Relaxed structures: BaGa2B2O7

In BaGa2B2O7, every O atom was replaced by S or Se. Each began in the structure of BaGa2B2O7, and the atoms and the lattice relaxed within its symmetry.

BaGa2B2O7 (R32), relaxed in PBEsol (VASP):
{"group": "R32", "cell": {"a": 5.027, "c": 25.586}, "sites": [["B", "6c", 0, 0, 0.2633], ["Ba", "3a", 0, 0, 0], ["Ga", "6c", 0, 0, 0.4318], ["O", "3b", 0, 0, 0.5], ["O", "18f", 0.0361, 0.4242, 0.933]]}

BaGa2B2O7 (R32), relaxed in WC (GPAW):
{"group": "R32", "cell": {"a": 5.052, "c": 26.105}, "sites": [["B", "6c", 0, 0, 0.2637], ["Ba", "3a", 0, 0, 0], ["Ga", "6c", 0, 0, 0.4314], ["O", "3b", 0, 0, 0.5], ["O", "18f", 0.0401, 0.4214, 0.9334]]}

BaGa2B2O7 (R32), relaxed in TM (VASP):
{"group": "R32", "cell": {"a": 5.046, "c": 25.698}, "sites": [["B", "6c", 0, 0, 0.2637], ["Ba", "3a", 0, 0, 0], ["Ga", "6c", 0, 0, 0.4318], ["O", "3b", 0, 0, 0.5], ["O", "18f", 0.036, 0.4266, 0.9334]]}

BaGa2B2S7 (R32), unstable to distortion according to a learned potential, relaxed in PBEsol (VASP):
{"group": "R32", "cell": {"a": 5.979, "c": 32.04}, "sites": [["B", "6c", 0, 0, 0.2587], ["Ba", "3a", 0, 0, 0], ["Ga", "6c", 0, 0, 0.4324], ["S", "3b", 0, 0, 0.5], ["S", "18f", 0.0151, 0.3098, 0.7397]]}

BaGa2B2S7 (R32), unstable to distortion according to a learned potential, relaxed in r2SCAN (VASP):
{"group": "R32", "cell": {"a": 6.034, "c": 32.208}, "sites": [["B", "6c", 0, 0, 0.2585], ["Ba", "3a", 0, 0, 0], ["Ga", "6c", 0, 0, 0.4327], ["S", "3b", 0, 0, 0.5], ["S", "18f", 0.007, 0.3034, 0.7394]]}

BaGa2B2S7 (R32), unstable to distortion according to a learned potential, relaxed in WC (GPAW):
{"group": "R32", "cell": {"a": 5.999, "c": 32.307}, "sites": [["B", "6c", 0, 0, 0.2589], ["Ba", "3a", 0, 0, 0], ["Ga", "6c", 0, 0, 0.4322], ["S", "3b", 0, 0, 0.5], ["S", "18f", 0.0173, 0.31, 0.7396]]}

BaGa2B2S7 (R32), unstable to distortion according to a learned potential, relaxed in TM (VASP):
{"group": "R32", "cell": {"a": 6.0, "c": 32.15}, "sites": [["B", "6c", 0, 0, 0.2585], ["Ba", "3a", 0, 0, 0], ["Ga", "6c", 0, 0, 0.4324], ["S", "3b", 0, 0, 0.5], ["S", "18f", 0.0124, 0.3074, 0.7397]]}

BaGa2B2Se7 (R32), unstable to distortion according to a learned potential, relaxed in PBEsol (VASP):
{"group": "R32", "cell": {"a": 6.305, "c": 33.524}, "sites": [["B", "6c", 0, 0, 0.2593], ["Ba", "3a", 0, 0, 0], ["Ga", "6c", 0, 0, 0.4313], ["Se", "3b", 0, 0, 0.5], ["Se", "18f", 0.0116, 0.3732, 0.4075]]}

BaGa2B2Se7 (R32), unstable to distortion according to a learned potential, relaxed in r2SCAN (VASP):
{"group": "R32", "cell": {"a": 6.366, "c": 33.717}, "sites": [["B", "6c", 0, 0, 0.2589], ["Ba", "3a", 0, 0, 0], ["Ga", "6c", 0, 0, 0.4319], ["Se", "3b", 0, 0, 0.5], ["Se", "18f", 0.0183, 0.3144, 0.7403]]}

BaGa2B2Se7 (R32), unstable to distortion according to a learned potential, relaxed in WC (GPAW):
{"group": "R32", "cell": {"a": 6.312, "c": 33.702}, "sites": [["B", "6c", 0, 0, 0.2593], ["Ba", "3a", 0, 0, 0], ["Ga", "6c", 0, 0, 0.4312], ["Se", "3b", 0, 0, 0.5], ["Se", "18f", 0.0112, 0.3747, 0.4077]]}

BaGa2B2Se7 (R32), unstable to distortion according to a learned potential, relaxed in TM (VASP):
{"group": "R32", "cell": {"a": 6.329, "c": 33.536}, "sites": [["B", "6c", 0, 0, 0.2589], ["Ba", "3a", 0, 0, 0], ["Ga", "6c", 0, 0, 0.4312], ["Se", "3b", 0, 0, 0.5], ["Se", "18f", 0.0149, 0.3725, 0.4075]]}
